Cubic Pd3Al7 from first principles

This crystal was built from Pt3Ga7 (Im-3m) by replacing Ga by Al, then replacing Pt by Pd.

Method
We optimised the atoms and lattice with plane-wave LDA in VASP, keeping the symmetry. For comparison we relaxed it with the machine-learned potential MACE-MPA-0.

Computing times, on virtual CPUs of a shared server
Method | k-points | One run
LDA (VASP) | 5×5×5 | not given
r2SCAN (GPAW) | 5×5×5 | 5.9 min on 6 CPUs
MACE-MPA-0 | n/a | under 1 s on 1 CPU
One run is the wall time to compute the 20-atom cell from scratch, at fixed geometry with those k-points, plus any analysis of its bands, orbitals and charges, which differs between methods.

The density of states is a broadened average over interpolated bands, and can be 20% or more from the value at the Fermi level itself. The orbitals' densities at the program's own Fermi level add up to more than the LDA density of states. Two such values in three are over 10% too low, and some by half.

Structure
The crystal is cubic (Im-3m). Its primitive cell in POSCAR format:
Pd3Al7
1.0
-7.4922 0 0
2.4974 -7.0637 0
2.4974 3.5319 6.1174
Al Pd
14 6
Direct
0.75 0.25 0.5
0.75 0.5 0.25
0.5 0.25 0.75
0.25 0.5 0.75
0.25 0.75 0.5
0.5 0.75 0.25
0 0 0.3234
0 0.3234 0
0.3234 0 0
0.6766 0.6766 0.6766
0 0 0.6766
0 0.6766 0
0.6766 0 0
0.3234 0.3234 0.3234
0.6564 0.6564 0
0.3436 0 0.3436
0 0.3436 0.3436
0.3436 0.3436 0
0.6564 0 0.6564
0 0.6564 0.6564

Properties
Property | Method and value
Formation energy (eV/atom) | LDA gives −0.599, MACE-MPA-0 gives −0.544
Volume per atom (Å³) | LDA gives 16.19, MACE-MPA-0 gives 16.82
Bulk modulus (GPa) | MACE-MPA-0 gives 119
Density of states within 0.4 eV of E_F (states/eV per atom) | LDA gives 0.25

It has no band gap in LDA.

Stability
At 0 K, MACE-MPA-0 finds no imaginary vibration at the zone centre.